Mg7P3 (P63mc)

Mg7P3 was built from Sc7P3 (P63mc) by replacing Sc by Mg.

How was it computed?
r2SCAN: meta-GGA DFT (our DFT code), gave the structure
PBEsol: plane-wave DFT (our DFT code), relaxed for itself
PET-OMat-S: machine-learned potential, relaxed for itself

Computing times, on virtual CPUs of a shared AMD EPYC server
Method | k-points | One run
r2SCAN (our DFT code) | 5×5×6 | 2.2 min on 1 CPU
r2SCAN (VASP) | 5×5×6 | not given
PBEsol (our DFT code) | 5×5×6 | 76 s on 1 CPU
r2SCAN+SOC (our DFT code) | 5×5×6 | 75 s on 4 CPUs
HSEsol (our DFT code) | 5×5×6 | 71 s on 12 CPUs
HSE06 (our DFT code) | 5×5×6 | 65 s on 12 CPUs
PET-OMat-S | n/a | under 1 s on 1 CPU
One run is the wall time to compute the 20-atom cell from scratch, at fixed geometry with those k-points, plus any analysis of its bands, orbitals and charges, which differs between methods.

The formation energy's elemental references include orthorhombic P. The density of states is a broadened average over interpolated bands, and can be 20% or more from the value at the Fermi level itself.

What does the calculation predict?
Formation energy (eV/atom): r2SCAN gives −0.414, PBEsol gives −0.361, PET-OMat-S gives −0.357
Volume per atom (Å³): r2SCAN gives 19.64, PBEsol gives 19.40, PET-OMat-S gives 19.80
Bulk modulus (GPa): PET-OMat-S gives 47
Density of states within 0.4 eV of E_F (states/eV per atom): r2SCAN gives 0.29, PBEsol gives 0.35

It has no band gap in r2SCAN, and the states at the Fermi level are mainly Mg s, Mg p and P p. It has none in HSEsol or HSE06 either.

What is known of its stability?
At 0 K, PET-OMat-S finds no imaginary vibration in a supercell of 40 atoms.

Where are the atoms?
data_Mg7P3
_symmetry_space_group_name_H-M 'P63mc'
_symmetry_Int_Tables_number 186
_cell_length_a 8.933
_cell_length_b 8.933
_cell_length_c 5.683
_cell_angle_alpha 90
_cell_angle_beta 90
_cell_angle_gamma 120
loop_
_atom_site_label
_atom_site_fract_x
_atom_site_fract_y
_atom_site_fract_z
P1 0.3643 0.1821 0.2148
Mg1 0.6667 0.3333 0.4954
Mg2 0.1449 0.2898 0.1663
Mg3 0.0767 0.5383 0.4542